Relaxed structures: Fe2Co2PdNi3

Shear strain was applied to Fe2Co2PdNi3 between [100] and [010]. The strain is the decrease of the right angle between them, in hundredths of a radian. Indices refer to the conventional cell of the ordered crystal (Pmm2). On the tetragonal axes of the simpler crystal in which Co and Ni aren't told apart, [010] is of the type <100> and [100] is of the type <100>. Only the atoms relaxed in the strained cells.

Fe2Co2PdNi3 (Pmm2), +1.5% shear strain between [100] and [010], spin-polarized, relaxed in PBEsol (VASP):
{"group": "P2", "cell": {"a": 3.559, "b": 7.044, "c": 3.569, "beta": 90.86}, "sites": [["Co", "1c", 0.5, 0.2376, 0], ["Co", "1d", 0.5, 0.0017, 0.5], ["Fe", "1a", 0, 0.0015, 0], ["Fe", "1a", 0, 0.4964, 0], ["Ni", "1b", 0, 0.2423, 0.5], ["Ni", "1b", 0, 0.7606, 0.5], ["Ni", "1c", 0.5, 0.7602, 0], ["Pd", "1d", 0.5, 0.4998, 0.5]]}

Fe2Co2PdNi3 (Pmm2), +3% shear strain between [100] and [010], spin-polarized, relaxed in PBEsol (VASP):
{"group": "P2", "cell": {"a": 3.56, "b": 7.044, "c": 3.569, "beta": 91.72}, "sites": [["Co", "1c", 0.5, 0.2375, 0], ["Co", "1d", 0.5, 0.0017, 0.5], ["Fe", "1a", 0, 0.0015, 0], ["Fe", "1a", 0, 0.4964, 0], ["Ni", "1b", 0, 0.2422, 0.5], ["Ni", "1b", 0, 0.7607, 0.5], ["Ni", "1c", 0.5, 0.7602, 0], ["Pd", "1d", 0.5, 0.4998, 0.5]]}

Fe2Co2PdNi3 (Pmm2), +4.5% shear strain between [100] and [010], spin-polarized, relaxed in PBEsol (VASP):
{"group": "P2", "cell": {"a": 3.56, "b": 7.044, "c": 3.569, "beta": 92.58}, "sites": [["Co", "1c", 0.5, 0.2375, 0], ["Co", "1d", 0.5, 0.0017, 0.5], ["Fe", "1a", 0, 0.0015, 0], ["Fe", "1a", 0, 0.4964, 0], ["Ni", "1b", 0, 0.2422, 0.5], ["Ni", "1b", 0, 0.7607, 0.5], ["Ni", "1c", 0.5, 0.7602, 0], ["Pd", "1d", 0.5, 0.4998, 0.5]]}
